Relaxed structures: ZrPd2Ga

Superlattices of ZrPd2Ga and ZrPd2Zn were built with (0001) interfaces. Each has n planes of Ga and then n of Zn, and n was varied. Indices refer to the conventional cell of the ordered crystal (P63/mmc). Each stands free: its atoms and lattice relaxed, so the two kinds of layer share one in-plane lattice. The two pure crystals are given unstrained, in the same structure.

Zr2Pd4ZnGa (P-3m1), 1 + 1 superlattice, relaxed in PBEsol (VASP):
{"group": "P-3m1", "cell": {"a": 4.268, "c": 8.458}, "sites": [["Ga", "1b", 0, 0, 0.5], ["Pd", "2d", "1/3", "2/3", 0.5869], ["Pd", "2d", "1/3", "2/3", 0.9132], ["Zn", "1a", 0, 0, 0], ["Zr", "2d", "1/3", "2/3", 0.2487]]}

Zr2Pd4ZnGa (P-6m2), 2 + 2 superlattice, relaxed in PBEsol (VASP):
{"group": "P-6m2", "cell": {"a": 4.267, "c": 16.91}, "sites": [["Ga", "2g", 0, 0, 0.3751], ["Pd", "2h", "1/3", "2/3", 0.1683], ["Pd", "2h", "1/3", "2/3", 0.3315], ["Pd", "2i", "2/3", "1/3", 0.0812], ["Pd", "2i", "2/3", "1/3", 0.4181], ["Zn", "2g", 0, 0, 0.1252], ["Zr", "1c", "1/3", "2/3", 0], ["Zr", "1d", "1/3", "2/3", 0.5], ["Zr", "2i", "2/3", "1/3", 0.2496]]}

ZrPd2Zn (P63/mmc), relaxed in PBEsol (VASP):
{"group": "P6_3/mmc", "cell": {"a": 4.262, "c": 8.446}, "sites": [["Pd", "4f", "1/3", "2/3", 0.5873], ["Zn", "2a", 0, 0, 0], ["Zr", "2c", "1/3", "2/3", 0.25]]}
